Computed properties of AgAlCl2Br2 (Cm)

AgAlCl2Br2 was derived from CuGaCl2Br2 (Cm; itself made from CdCl2 by substitution) by replacing Ga by Al, then replacing Cu by Ag.

Method
Quantum ESPRESSO relaxed the cell in PBE+D3(BJ), with GBRV 1.5 ultrasoft PBE pseudopotentials, cutoffs of 50 Ry for the orbitals and 400 Ry for the density, and Gaussian smearing of 0.02 eV. That geometry also served for the hybrid HSE06 (VASP). A copy was also relaxed with the machine-learned potential PET-OMAD-S+D3(BJ).

Computing times, on virtual CPUs of a shared server
Method | k-points | One run
PBE+D3(BJ) (Quantum ESPRESSO) | 7×7×4 | 1.9 min on 6 CPUs
HSE06 (VASP) | 4×4×2 | not given
PET-OMAD-S+D3(BJ) | n/a | under 1 s on 1 CPU
One run is the wall time to compute the 6-atom cell from scratch, at fixed geometry with those k-points, plus any analysis of its bands, orbitals and charges, which differs between methods.

The formation energy's elemental references include the Br2 molecule.

Structure
The crystal is monoclinic, Cm (No. 8), with a = 12.107 Å, b = 3.631 Å, c = 6.910 Å, β = 103.8°. Its sites are Cl 2a (0.3798, 0, 0.186), 2a (0.8865, 0, 0.585); Ag 2a (0.9911, 0, 0.999); Al 2a (0.4974, 0, 0.496); Br 2a (0.1240, 0, 0.400), 2a (0.6213, 0, 0.834). Al has 3 Br at 2.46 to 2.56 and 3 Cl at 2.27 to 2.42 Å; Ag has 3 Br at 2.82 to 2.86 and 3 Cl at 2.76 to 2.84 Å.

Properties
Band gap (eV): PBE+D3(BJ) gives 2.43, HSE06 gives 3.75
Formation energy (eV/atom): PBE+D3(BJ) gives −1.099, PET-OMAD-S+D3(BJ) gives −1.106
Volume per atom (Å³): PBE+D3(BJ) gives 24.59, PET-OMAD-S+D3(BJ) gives 22.76
Bulk modulus (GPa): PET-OMAD-S+D3(BJ) gives 26

In PBE+D3(BJ) the gap is indirect; the valence edge is mainly Br p and Ag d.

Stability
At 0 K, PET-OMAD-S+D3(BJ) finds no imaginary vibration in a supercell of 48 atoms.